Relaxed structures: Cu2ZnSiS2Se2

Hydrostatic pressure was applied to Cu2ZnSiS2Se2. The atoms and the lattice relaxed at each pressure.

Cu2ZnSiS2Se2 (Fmm2), relaxed in rev-vdW-DF2 (VASP):
{"group": "Fmm2", "cell": {"a": 7.566, "b": 7.698, "c": 10.834}, "sites": [["Cu", "8b", 0.25, 0.25, 0.499], ["S", "8d", 0.2323, 0, 0.3878], ["Se", "8c", 0, 0.2381, 0.1382], ["Si", "4a", 0, 0, 0.268], ["Zn", "4a", 0, 0, 0.769]]}

Cu2ZnSiS2Se2 (Fmm2), at 2 GPa, relaxed in HSE06 (our DFT code):
{"group": "Fmm2", "cell": {"a": 7.498, "b": 7.637, "c": 10.801}, "sites": [["Cu", "8b", 0.25, 0.25, 0.4999], ["S", "8d", 0.2308, 0, 0.3854], ["Se", "8c", 0, 0.2365, 0.1402], ["Si", "4a", 0, 0, 0.2673], ["Zn", "4a", 0, 0, 0.7687]]}

Cu2ZnSiS2Se2 (Fmm2), at 2 GPa, relaxed in PBEsol (our DFT code):
{"group": "Fmm2", "cell": {"a": 7.434, "b": 7.561, "c": 10.609}, "sites": [["Cu", "8b", 0.25, 0.25, 0.4989], ["S", "8d", 0.234, 0, 0.3888], ["Se", "8c", 0, 0.2398, 0.1371], ["Si", "4a", 0, 0, 0.2674], ["Zn", "4a", 0, 0, 0.7701]]}

Cu2ZnSiS2Se2 (Fmm2), at 2 GPa, relaxed in r2SCAN (our DFT code):
{"group": "Fmm2", "cell": {"a": 7.472, "b": 7.598, "c": 10.701}, "sites": [["Cu", "8b", 0.25, 0.25, 0.0008], ["S", "8d", 0.2325, 0, 0.6128], ["Se", "8c", 0, 0.2383, 0.8614], ["Si", "4a", 0, 0, 0.7325], ["Zn", "4a", 0, 0, 0.2305]]}

Cu2ZnSiS2Se2 (Fmm2), at 2 GPa, relaxed in rev-vdW-DF2 (VASP):
{"group": "Fmm2", "cell": {"a": 7.496, "b": 7.639, "c": 10.741}, "sites": [["Cu", "8b", 0.25, 0.25, 0.0012], ["S", "8d", 0.2329, 0, 0.612], ["Se", "8c", 0, 0.2387, 0.862], ["Si", "4a", 0, 0, 0.7323], ["Zn", "4a", 0, 0, 0.2305]]}

Cu2ZnSiS2Se2 (Fmm2), at 4 GPa, relaxed in PBEsol (our DFT code):
{"group": "Fmm2", "cell": {"a": 7.378, "b": 7.514, "c": 10.534}, "sites": [["Cu", "8b", 0.25, 0.25, 0.4988], ["S", "8d", 0.2344, 0, 0.389], ["Se", "8c", 0, 0.2403, 0.137], ["Si", "4a", 0, 0, 0.2672], ["Zn", "4a", 0, 0, 0.7704]]}

Cu2ZnSiS2Se2 (Fmm2), at 4 GPa, relaxed in rev-vdW-DF2 (VASP):
{"group": "Fmm2", "cell": {"a": 7.434, "b": 7.588, "c": 10.659}, "sites": [["Cu", "8b", 0.25, 0.25, 0.0013], ["S", "8d", 0.2334, 0, 0.6117], ["Se", "8c", 0, 0.2393, 0.8622], ["Si", "4a", 0, 0, 0.7325], ["Zn", "4a", 0, 0, 0.2301]]}

Cu2ZnSiS2Se2 (Fmm2), at 6 GPa, relaxed in HSE06 (our DFT code):
{"group": "Fmm2", "cell": {"a": 7.385, "b": 7.538, "c": 10.632}, "sites": [["Cu", "8b", 0.25, 0.25, 0.0004], ["S", "8d", 0.2319, 0, 0.6138], ["Se", "8c", 0, 0.2377, 0.8605], ["Si", "4a", 0, 0, 0.733], ["Zn", "4a", 0, 0, 0.2306]]}

Cu2ZnSiS2Se2 (Fmm2), at 6 GPa, relaxed in PBEsol (our DFT code):
{"group": "Fmm2", "cell": {"a": 7.327, "b": 7.472, "c": 10.466}, "sites": [["Cu", "8b", 0.25, 0.25, 0.0013], ["S", "8d", 0.2348, 0, 0.6109], ["Se", "8c", 0, 0.2408, 0.8631], ["Si", "4a", 0, 0, 0.733], ["Zn", "4a", 0, 0, 0.2294]]}

Cu2ZnSiS2Se2 (Fmm2), at 6 GPa, relaxed in r2SCAN (our DFT code):
{"group": "Fmm2", "cell": {"a": 7.366, "b": 7.504, "c": 10.55}, "sites": [["Cu", "8b", 0.25, 0.25, 0.001], ["S", "8d", 0.2334, 0, 0.6123], ["Se", "8c", 0, 0.2393, 0.8618], ["Si", "4a", 0, 0, 0.7329], ["Zn", "4a", 0, 0, 0.2298]]}

Cu2ZnSiS2Se2 (Fmm2), at 6 GPa, relaxed in rev-vdW-DF2 (VASP):
{"group": "Fmm2", "cell": {"a": 7.379, "b": 7.541, "c": 10.585}, "sites": [["Cu", "8b", 0.25, 0.25, 0.4986], ["S", "8d", 0.2337, 0, 0.3885], ["Se", "8c", 0, 0.2399, 0.1377], ["Si", "4a", 0, 0, 0.2672], ["Zn", "4a", 0, 0, 0.7702]]}

Cu2ZnSiS2Se2 (Fmm2), at 6 GPa, relaxed in LDA (CP2K):
{"group": "Fmm2", "cell": {"a": 7.279, "b": 7.415, "c": 10.432}, "sites": [["Cu", "8b", 0.25, 0.25, 0.4989], ["S", "8d", 0.2349, 0, 0.3887], ["Se", "8c", 0, 0.2409, 0.137], ["Si", "4a", 0, 0, 0.2671], ["Zn", "4a", 0, 0, 0.7706]]}
